Relaxed structures: BaAgPS4

In BaAgPS4, every S atom was replaced by O, Se or Te. Each began in the structure of BaAgPS4, and the atoms and the lattice relaxed within its symmetry.

BaAgPS4 (I-4), unstable to distortion according to a learned potential, relaxed in PBEsol (VASP) (doubtful: it relaxed to a cell whose proportions differ from the given one's by over 8%):
{"group": "I-4", "cell": {"a": 7.063, "c": 7.81}, "sites": [["Ag", "2a", 0, 0, 0], ["Ba", "2b", 0, 0, 0.5], ["P", "2d", 0, 0.5, 0.75], ["S", "8g", 0.1441, 0.7129, 0.8741]]}

BaAgPS4 (I-4), unstable to distortion according to a learned potential, relaxed in r2SCAN (VASP) (doubtful: it relaxed to a cell whose proportions differ from the given one's by over 8%):
{"group": "I-4", "cell": {"a": 7.155, "c": 7.943}, "sites": [["Ag", "2a", 0, 0, 0], ["Ba", "2b", 0, 0, 0.5], ["P", "2d", 0, 0.5, 0.75], ["S", "8g", 0.1397, 0.7062, 0.8775]]}

BaAgPS4 (I-4), unstable to distortion according to a learned potential, relaxed in PBEsol+D3 (SIESTA) (doubtful: it relaxed to a cell whose proportions differ from the given one's by over 8%):
{"group": "I-4", "cell": {"a": 7.029, "c": 7.728}, "sites": [["Ag", "2a", 0, 0, 0], ["Ba", "2b", 0, 0, 0.5], ["P", "2d", 0, 0.5, 0.75], ["S", "8g", 0.1525, 0.719, 0.8672]]}

BaAgPO4 (I-4), unstable to distortion according to a learned potential, relaxed in PBEsol (VASP):
{"group": "I-4", "cell": {"a": 5.81, "c": 7.658}, "sites": [["Ag", "2a", 0, 0, 0], ["Ba", "2b", 0, 0, 0.5], ["O", "8g", 0.1365, 0.6764, 0.862], ["P", "2d", 0, 0.5, 0.75]]}

BaAgPO4 (I-4), unstable to distortion according to a learned potential, relaxed in r2SCAN (VASP):
{"group": "I-4", "cell": {"a": 5.873, "c": 7.625}, "sites": [["Ag", "2a", 0, 0, 0], ["Ba", "2b", 0, 0, 0.5], ["O", "8g", 0.1338, 0.6731, 0.862], ["P", "2d", 0, 0.5, 0.75]]}

BaAgPSe4 (I-4), unstable to distortion according to a learned potential, relaxed in PBEsol (VASP) (doubtful: it relaxed to a cell whose proportions differ from the given one's by over 8%):
{"group": "I-4", "cell": {"a": 7.51, "c": 7.735}, "sites": [["Ag", "2a", 0, 0, 0], ["Ba", "2b", 0, 0, 0.5], ["P", "2d", 0, 0.5, 0.75], ["Se", "8g", 0.15, 0.7185, 0.8802]]}

BaAgPSe4 (I-4), unstable to distortion according to a learned potential, relaxed in r2SCAN (VASP) (doubtful: it relaxed to a cell whose proportions differ from the given one's by over 8%):
{"group": "I-4", "cell": {"a": 7.576, "c": 7.981}, "sites": [["Ag", "2a", 0, 0, 0], ["Ba", "2b", 0, 0, 0.5], ["P", "2d", 0, 0.5, 0.75], ["Se", "8g", 0.1458, 0.7122, 0.8828]]}

BaAgPTe4 (I-4), unstable to distortion according to a learned potential, relaxed in PBEsol (VASP) (doubtful: it relaxed to a cell whose proportions differ from the given one's by over 8%):
{"group": "I-4", "cell": {"a": 8.166, "c": 7.787}, "sites": [["Ag", "2a", 0, 0, 0], ["Ba", "2b", 0, 0, 0.5], ["P", "2d", 0, 0.5, 0.75], ["Te", "8g", 0.1523, 0.7263, 0.891]]}

BaAgPTe4 (I-4), unstable to distortion according to a learned potential, relaxed in r2SCAN (VASP) (doubtful: two programs disagree under PBEsol):
{"group": "I-4", "cell": {"a": 8.166, "c": 8.334}, "sites": [["Ag", "2a", 0, 0, 0], ["Ba", "2b", 0, 0, 0.5], ["P", "2d", 0, 0.5, 0.75], ["Te", "8g", 0.1513, 0.7244, 0.8854]]}

BaAgPSe4 (I-4), held on the lattice of BaAgPS4, relaxed in HSE06 (VASP):
{"group": "I-4", "cell": {"a": 7.035, "c": 8.48}, "sites": [["Ag", "2a", 0, 0, 0], ["Ba", "2b", 0, 0, 0.5], ["P", "2d", 0, 0.5, 0.75], ["Se", "8g", 0.1683, 0.7349, 0.8503]]}

BaAgPSe4 (I-4), held on the lattice of BaAgPS4, relaxed in PBEsol (VASP) (doubtful: it relaxed to a cell whose proportions differ from the given one's by over 8%):
{"group": "I-4", "cell": {"a": 7.063, "c": 7.811}, "sites": [["Ag", "2a", 0, 0, 0], ["Ba", "2b", 0, 0, 0.5], ["P", "2d", 0, 0.5, 0.75], ["Se", "8g", 0.1734, 0.7426, 0.8458]]}

BaAgPSe4 (I-4), held on the lattice of BaAgPS4, relaxed in r2SCAN (VASP) (doubtful: it relaxed to a cell whose proportions differ from the given one's by over 8%):
{"group": "I-4", "cell": {"a": 7.155, "c": 7.945}, "sites": [["Ag", "2a", 0, 0, 0], ["Ba", "2b", 0, 0, 0.5], ["P", "2d", 0, 0.5, 0.75], ["Se", "8g", 0.1666, 0.7334, 0.8554]]}
